Relaxed structures: AgAlS2

In AgAlS2, one Al atom in 10 was replaced by Ni or Cu. All runs used one cell of 40 atoms, in which the atoms and the lattice relaxed.

Ni substituting for Al in AgAlS2 (I-42d), 1 in 10, spin-polarized, relaxed in r2SCAN:
{"group": "I-4", "cell": {"a": 12.769, "c": 10.356}, "sites": [["Ag", "2b", 0, 0, 0.5], ["Ag", "2d", 0, 0.5, 0.75], ["Ag", "8g", 0.0985, 0.2022, 0.2556], ["Ag", "8g", 0.1034, 0.698, 0.9996], ["Al", "2a", 0, 0, 0], ["Al", "8g", 0.0987, 0.6988, 0.4995], ["Al", "8g", 0.1002, 0.1996, 0.7507], ["Ni", "2c", 0, 0.5, 0.25], ["S", "8g", 0.0322, 0.3615, 0.3745], ["S", "8g", 0.041, 0.8319, 0.6251], ["S", "8g", 0.0581, 0.8669, 0.1248], ["S", "8g", 0.0672, 0.3405, 0.8756], ["S", "8g", 0.2312, 0.7578, 0.3737]]}

Ni substituting for Al in AgAlS2 (I-42d), 1 in 10, spin-polarized, relaxed in PBEsol:
{"group": "I-4", "cell": {"a": 12.534, "c": 10.451}, "sites": [["Ag", "2a", 0, 0, 0], ["Ag", "2d", 0, 0.5, 0.75], ["Ag", "8g", 0.0982, 0.2025, 0.2426], ["Ag", "8g", 0.1049, 0.6989, 0.5013], ["Al", "2b", 0, 0, 0.5], ["Al", "8g", 0.0974, 0.6981, 0.0011], ["Al", "8g", 0.1004, 0.1996, 0.7491], ["Ni", "2c", 0, 0.5, 0.25], ["S", "8g", 0.0357, 0.3623, 0.1264], ["S", "8g", 0.0424, 0.8347, 0.8752], ["S", "8g", 0.056, 0.8634, 0.375], ["S", "8g", 0.0636, 0.3419, 0.6241], ["S", "8g", 0.2335, 0.7554, 0.127]]}

Ni substituting for Al in AgAlS2 (I-42d), 1 in 10, spin-polarized, relaxed in r2SCAN+rVV10:
{"group": "I-4", "cell": {"a": 12.722, "c": 10.301}, "sites": [["Ag", "2b", 0, 0, 0.5], ["Ag", "2d", 0, 0.5, 0.75], ["Ag", "8g", 0.0985, 0.2022, 0.256], ["Ag", "8g", 0.1036, 0.6983, 0.9996], ["Al", "2a", 0, 0, 0], ["Al", "8g", 0.0986, 0.6987, 0.4994], ["Al", "8g", 0.1002, 0.1996, 0.7507], ["Ni", "2c", 0, 0.5, 0.25], ["S", "8g", 0.0327, 0.3616, 0.3744], ["S", "8g", 0.0412, 0.8322, 0.6249], ["S", "8g", 0.0577, 0.8663, 0.1249], ["S", "8g", 0.0665, 0.3407, 0.8757], ["S", "8g", 0.2317, 0.7574, 0.3735]]}

Ni substituting for Al in AgAlS2 (I-42d), 1 in 10, spin-polarized, relaxed in HSE06:
{"group": "I-4", "cell": {"a": 12.805, "c": 10.397}, "sites": [["Ag", "2b", 0, 0, 0.5], ["Ag", "2d", 0, 0.5, 0.75], ["Ag", "8g", 0.0991, 0.2016, 0.2535], ["Ag", "8g", 0.102, 0.6989, 0.9997], ["Al", "2a", 0, 0, 0], ["Al", "8g", 0.0993, 0.6991, 0.4997], ["Al", "8g", 0.1, 0.1997, 0.7503], ["Ni", "2c", 0, 0.5, 0.25], ["S", "8g", 0.0314, 0.3613, 0.3746], ["S", "8g", 0.0408, 0.8312, 0.6248], ["S", "8g", 0.0587, 0.8679, 0.125], ["S", "8g", 0.068, 0.3403, 0.8752], ["S", "8g", 0.231, 0.7586, 0.3743]]}

Cu substituting for Al in AgAlS2 (I-42d), 1 in 10, relaxed in r2SCAN:
{"group": "I-4", "cell": {"a": 12.763, "c": 10.367}, "sites": [["Ag", "2b", 0, 0, 0.5], ["Ag", "2d", 0, 0.5, 0.75], ["Ag", "8g", 0.0974, 0.2036, 0.256], ["Ag", "8g", 0.105, 0.6977, 0.9962], ["Al", "2a", 0, 0, 0], ["Al", "8g", 0.0963, 0.6999, 0.5006], ["Al", "8g", 0.1007, 0.1991, 0.7517], ["Cu", "2c", 0, 0.5, 0.25], ["S", "8g", 0.0342, 0.3599, 0.3771], ["S", "8g", 0.0413, 0.8333, 0.628], ["S", "8g", 0.0577, 0.8657, 0.1232], ["S", "8g", 0.0679, 0.3405, 0.8757], ["S", "8g", 0.2295, 0.7571, 0.3732]]}

Cu substituting for Al in AgAlS2 (I-42d), 1 in 10, relaxed in PBEsol:
{"group": "I-4", "cell": {"a": 12.551, "c": 10.439}, "sites": [["Ag", "2a", 0, 0, 0], ["Ag", "2d", 0, 0.5, 0.75], ["Ag", "8g", 0.0973, 0.2026, 0.2433], ["Ag", "8g", 0.1055, 0.699, 0.5043], ["Al", "2b", 0, 0, 0.5], ["Al", "8g", 0.0953, 0.6993, 0.0006], ["Al", "8g", 0.101, 0.1995, 0.7482], ["Cu", "2c", 0, 0.5, 0.25], ["S", "8g", 0.0377, 0.36, 0.1243], ["S", "8g", 0.0422, 0.8357, 0.873], ["S", "8g", 0.0561, 0.8626, 0.3764], ["S", "8g", 0.0645, 0.3423, 0.6238], ["S", "8g", 0.2322, 0.7547, 0.1275]]}

Cu substituting for Al in AgAlS2 (I-42d), 1 in 10, relaxed in r2SCAN+rVV10:
{"group": "I-4", "cell": {"a": 12.721, "c": 10.304}, "sites": [["Ag", "2b", 0, 0, 0.5], ["Ag", "2d", 0, 0.5, 0.75], ["Ag", "8g", 0.0975, 0.2033, 0.2563], ["Ag", "8g", 0.105, 0.698, 0.9959], ["Al", "2a", 0, 0, 0], ["Al", "8g", 0.0961, 0.6998, 0.5002], ["Al", "8g", 0.1008, 0.1991, 0.7519], ["Cu", "2c", 0, 0.5, 0.25], ["S", "8g", 0.0349, 0.3599, 0.3767], ["S", "8g", 0.0413, 0.8336, 0.6278], ["S", "8g", 0.0573, 0.8651, 0.1232], ["S", "8g", 0.0674, 0.3409, 0.8759], ["S", "8g", 0.2299, 0.7567, 0.3729]]}
